Magnetic moments of V2S2O11 (C2/c)

The starting structure is that of V2Se2O11 (C2/c), with Se replaced by S.

Method
VASP relaxed the atoms and the lattice in PBE+U, with PBE PAW potentials (O, S, V_pv), a 520 eV cutoff, Gaussian smearing of 0.05 eV, U = 3.25 eV on V d and 5×5×3 k-points along the computed cell's own vectors. r2SCAN was run once at that geometry, with no U, from the same starting spins. The spins are collinear and spin–orbit coupling is left out, so no moment has an orbital part. An atom's moment is the part within a sphere round it, so the atoms' moments needn't add up to the cell's.

Computing times, on virtual CPUs of a shared Intel Xeon server
Method | k-points | Work | Runs | Total CPU time
PBE+U (VASP) | 5×5×3 | 1 cell of 30 atoms, relaxed | 4 | 6.3 h
r2SCAN (VASP) | 5×5×3 | 1 cell of 30 atoms, fixed geometry | 1 | 3.9 h
A total includes any relaxation, mostly from another method's geometry, and further runs for band edges, spin states, other properties or references, whose cells and meshes can differ.

The PBE+U formation energy is against the pure elements, each relaxed by the same method but with no U on V. It includes the fitted corrections of Wang et al. (2021) that the Materials Project uses: −0.687 eV for each O and −1.700 eV for each V. In a test on known compounds, such values lay typically 0.05 eV per atom from measured enthalpies, and over 0.18 in one case of ten. It doesn't show whether the crystal is stable against other compounds.

Results
Net spin moment of the 30-atom cell: PBE+U gives 0.00 μB, r2SCAN gives 0.00 μB
Formation energy: PBE+U gives −1.996 eV/atom
Volume: PBE+U gives 13.58 Å³ per atom

In PBE+U the state given has no atom with a moment of 0.1 μB or more, and a gap at the computed k-points. Its spins started with sizes of 3 μB on V. The crystal was first relaxed from a start with parallel spins, and two other patterns of signs were then tried at that geometry. Both ended with much the same moments as the first. An order that wasn't tried may lie lower. The relaxation kept the symmetry of the atoms and their starting spins. Any distortions of under 0.02 Å were then averaged out.

Structure
The crystal is monoclinic, C2/c (No. 15), with a = 15.334 Å, b = 5.499 Å, c = 10.193 Å, β = 108.6°. These and the sites are of the conventional cell, and the computed one has 30 atoms.

Element | Site | Position | Spin moment in PBE+U (μB) | Spin moment in r2SCAN (μB)
O | 4e | 0, 0.1319, 3/4 | 0.00 | 0.00
O | 8f | 0.1394, 0.1418, 0.4061 | 0.00 | 0.00
O | 8f | 0.3601, 0.1623, 0.0434 | 0.00 | 0.00
O | 8f | 0.1126, 0.0881, 0.1339 | 0.00 | 0.00
O | 8f | 0.2515, 0.3263, 0.1895 | 0.00 | 0.00
O | 8f | 0.3957, 0.0330, 0.3529 | 0.00 | 0.00
S | 8f | 0.1507, 0.3305, 0.1085 | 0.00 | 0.00
V | 8f | 0.3775, 0.4102, 0.1925 | 0.00 | 0.00